Relaxed structures: HgCr2O4

In HgCr2O4, one Hg atom in 4 was replaced by Zn or In. All runs used one cell of 28 atoms, in which the atoms and the lattice relaxed.

HgCr2O4 (Fd-3m), spin-polarized, relaxed in r2SCAN (VASP):
{"group": "Fd-3m", "origin": 2, "cell": {"a": 8.709}, "sites": [["Cr", "16c", 0, 0, 0], ["Hg", "8b", 0.125, 0.125, 0.625], ["O", "32e", 0.021, 0.021, 0.229]]}

HgCr2O4 (Fd-3m), spin-polarized, relaxed in PBEsol (VASP):
{"group": "Fd-3m", "origin": 2, "cell": {"a": 8.66}, "sites": [["Cr", "16d", 0, 0, 0.5], ["Hg", "8a", 0.125, 0.125, 0.125], ["O", "32e", 0.0217, 0.0217, 0.7283]]}

Zn substituting for Hg in HgCr2O4 (Fd-3m), 1 in 4, spin-polarized, relaxed in r2SCAN (VASP):
{"group": "P-4m2", "cell": {"a": 6.09, "c": 8.647}, "sites": [["Cr", "4j", 0, 0.2476, 0.1293], ["Cr", "4k", 0.2473, 0.5, 0.3792], ["Hg", "1b", 0.5, 0.5, 0], ["Hg", "2g", 0, 0.5, 0.7497], ["O", "4j", 0, 0.2106, 0.8982], ["O", "4j", 0, 0.2732, 0.3668], ["O", "4k", 0.2079, 0.5, 0.1513], ["O", "4k", 0.293, 0.5, 0.6059], ["Zn", "1d", 0, 0, 0.5]]}

Zn substituting for Hg in HgCr2O4 (Fd-3m), 1 in 4, spin-polarized, relaxed in PBEsol (VASP):
{"group": "P-4m2", "cell": {"a": 6.057, "c": 8.604}, "sites": [["Cr", "4j", 0, 0.2477, 0.1292], ["Cr", "4k", 0.2474, 0.5, 0.3792], ["Hg", "1b", 0.5, 0.5, 0], ["Hg", "2g", 0, 0.5, 0.7503], ["O", "4j", 0, 0.2093, 0.899], ["O", "4j", 0, 0.2744, 0.3663], ["O", "4k", 0.2066, 0.5, 0.1523], ["O", "4k", 0.294, 0.5, 0.6054], ["Zn", "1d", 0, 0, 0.5]]}

In substituting for Hg in HgCr2O4 (Fd-3m), 1 in 4, spin-polarized, relaxed in r2SCAN (VASP):
{"group": "P-4m2", "cell": {"a": 6.151, "c": 8.721}, "sites": [["Cr", "4j", 0, 0.2493, 0.1257], ["Cr", "4k", 0.252, 0.5, 0.3772], ["Hg", "1b", 0.5, 0.5, 0], ["Hg", "2g", 0, 0.5, 0.7536], ["In", "1d", 0, 0, 0.5], ["O", "4j", 0, 0.2074, 0.898], ["O", "4j", 0, 0.2795, 0.3631], ["O", "4k", 0.2063, 0.5, 0.1509], ["O", "4k", 0.2932, 0.5, 0.6044]]}

In substituting for Hg in HgCr2O4 (Fd-3m), 1 in 4, spin-polarized, relaxed in PBEsol (VASP):
{"group": "P-4m2", "cell": {"a": 6.116, "c": 8.669}, "sites": [["Cr", "4j", 0, 0.2494, 0.1256], ["Cr", "4k", 0.2521, 0.5, 0.377], ["Hg", "1b", 0.5, 0.5, 0], ["Hg", "2g", 0, 0.5, 0.7533], ["In", "1d", 0, 0, 0.5], ["O", "4j", 0, 0.2063, 0.8986], ["O", "4j", 0, 0.2821, 0.3618], ["O", "4k", 0.2051, 0.5, 0.1514], ["O", "4k", 0.2944, 0.5, 0.6038]]}
